Pb2Te3 (P1)

This crystal was modelled from Sn2Te3 (P1) by replacing Sn by Pb.

Method
VASP relaxed the cell in r2SCAN, with PBE PAW potentials (Te, Pb_d), a 500 eV cutoff, Gaussian smearing of 0.1 eV. That geometry also served for the hybrid HSE06 (VASP). A copy was also relaxed with PBEsol (GPAW) and the machine-learned potential SevenNet-l3i5.

Computing times, on virtual CPUs of a shared Intel Xeon server
Method | k-points | One run
r2SCAN (VASP) | 6×6×4 | not given
r2SCAN (GPAW) | 6×6×4 | 13 min on 8 CPUs
PBEsol (GPAW) | 6×6×4 | 4 min on 8 CPUs
HSE06 (VASP) | 4×4×2 | not given
SevenNet-l3i5 | n/a | under 1 s on 1 CPU
One run is the wall time to compute the 10-atom cell from scratch, at fixed geometry with those k-points, plus any analysis of its bands, orbitals and charges, which differs between methods.

Spin-orbit coupling is left out of the properties listed below, though the crystal holds Pb and Te.

Structure
The crystal is triclinic (P1). Its primitive cell in POSCAR format:
Pb2Te3
1.0
2.673 -5.958 -0.0304
6.4728 0.1155 -0.0531
3.2459 -1.9109 8.9775
Pb Te
4 6
Direct
0.8979 0.9912 0.0288
0.2214 0.1396 0.3298
0.576 0.421 0.5235
0.7726 0.6944 0.7488
0.0082 0.2201 0.6718
0.3006 0.6129 0.2426
0.3056 0.5962 0.8126
0.3915 0.139 0.9737
0.6937 0.8761 0.402
0.7635 0.4767 0.1061

Properties
Property | Method and value
Band gap (eV) | r2SCAN gives 0.83, HSE06 gives 1.05, PBEsol gives 0.31
Formation energy (eV/atom) | r2SCAN gives −0.337, PBEsol gives −0.223, SevenNet-l3i5 gives −0.246
Volume per atom (Å³) | r2SCAN gives 35.01, PBEsol gives 32.22, SevenNet-l3i5 gives 35.64
Bulk modulus (GPa) | SevenNet-l3i5 gives 18
Harmonic-mean electron mass (m_e) | PBEsol gives 0.155
Harmonic-mean hole mass (m_e) | r2SCAN gives 0.37, PBEsol gives 0.23

In r2SCAN the gap is indirect; the valence edge is mainly Te p; the conduction edge is mainly Te p and Pb p.

Stability
At 0 K, SevenNet-l3i5 finds no imaginary vibration in a supercell of 40 atoms.